Computed properties of SbGaAl2N4 (Pm)

SbGaAl2N4 was modelled from InGaAl2N4 (Pm; itself made from GaAl3N4 by substitution) by replacing In by Sb.

We optimised the atoms and lattice with plane-wave PBEsol in VASP, keeping the symmetry. We then ran the hybrid HSEsol (VASP) and r2SCAN (GPAW) on the result. For comparison we relaxed it with the machine-learned potential MACE-MPA-0.

Computing times, on virtual CPUs of a shared server
Method | k-points | One run
PBEsol (VASP) | 5×9×5 | not given
r2SCAN (GPAW) | 5×9×5 | 7.1 min on 2 CPUs
HSEsol (VASP) | 3×5×3 | not given
MACE-MPA-0 | n/a | under 1 s on 1 CPU
One run is the wall time to compute the 8-atom cell from scratch, at fixed geometry with those k-points, plus any analysis of its bands, orbitals and charges, which differs between methods.

A machine-learned potential finds that this structure, once disturbed, distorts and gains at least 14 meV per atom.

Monoclinic, Pm (No. 6), with a = 5.425 Å, b = 3.215 Å, c = 5.719 Å, β = 94.4°
N 1a (0.137, 0, 0.681), 1b (0.989, 1/2, 0.177), 1b (0.669, 1/2, 0.780), 1a (0.637, 0, 0.365)
Al 1b (0.018, 1/2, 0.840), 1a (0.988, 0, 0.357)
Ga 1a (0.499, 0, 0.662)
Sb 1b (0.546, 1/2, 0.138)

Al has 4 N at 1.90 to 1.98 Å; Ga has 4 N at 1.91 to 1.98 Å; Sb has 4 N at 2.10 to 2.40 Å.

Property | Method and value
Band gap (eV) | PBEsol gives 0.00, HSEsol gives 0.58, r2SCAN gives 0.19
Formation energy (eV/atom) | PBEsol gives −0.589, MACE-MPA-0 gives −0.552
Volume per atom (Å³) | PBEsol gives 12.43, MACE-MPA-0 gives 12.95
Bulk modulus (GPa) | MACE-MPA-0 gives 128

It has no band gap in PBEsol.

At 0 K, MACE-MPA-0 finds no imaginary vibration in a supercell of 16 atoms.